Crystal record: SrZrC2I2 (Cm)

The starting structure is that of LaCI (C2/m), with La replaced by equal parts of Sr and Zr in one ordered arrangement.

VASP relaxed the cell in PBE+D3(BJ), with PBE PAW potentials (C, Sr_sv, Zr_sv, I), a 520 eV cutoff, Gaussian smearing of 0.1 eV.

Computing times, on virtual CPUs of a shared server
Method | k-points | One run
PBE+D3(BJ) (VASP) | 11×11×4 | 3.2 min on 4 CPUs
r2SCAN+rVV10 (VASP) | 11×11×4 | 14 min on 4 CPUs
One run is the wall time to compute the 6-atom cell from scratch, at fixed geometry with those k-points, plus any analysis of its bands, orbitals and charges, which differs between methods.

A machine-learned potential finds that this structure, once disturbed, distorts and gains at least 9 meV per atom. The density of states is a broadened average over interpolated bands, and can be 20% or more from the value at the Fermi level itself. The formation energy's elemental references include diamond-cubic C and the I2 molecule. The k-mesh alone can make changes of about 3% in the density of states, so its trend here is hardly resolved.

data_SrZrC2I2
_symmetry_space_group_name_H-M 'Cm'
_symmetry_Int_Tables_number 8
_cell_length_a 7.242
_cell_length_b 3.857
_cell_length_c 10.423
_cell_angle_alpha 90
_cell_angle_beta 93.29
_cell_angle_gamma 90
loop_
_atom_site_label
_atom_site_fract_x
_atom_site_fract_y
_atom_site_fract_z
C1 0.4165 0 0.9986
C2 0.5799 0 0.9475
Sr1 0.1408 0 0.1472
Zr1 0.8546 0 0.8699
I1 0.1755 0 0.6781
I2 0.8328 0 0.3588

Method | Formation energy (eV/atom) | Volume per atom (Å³) | Density of states at E_F (states/eV per atom)
PBE+D3(BJ) | −0.797 | 24.22 | 0.35

It has no band gap in PBE+D3(BJ), and the states at the Fermi level are mainly Zr d.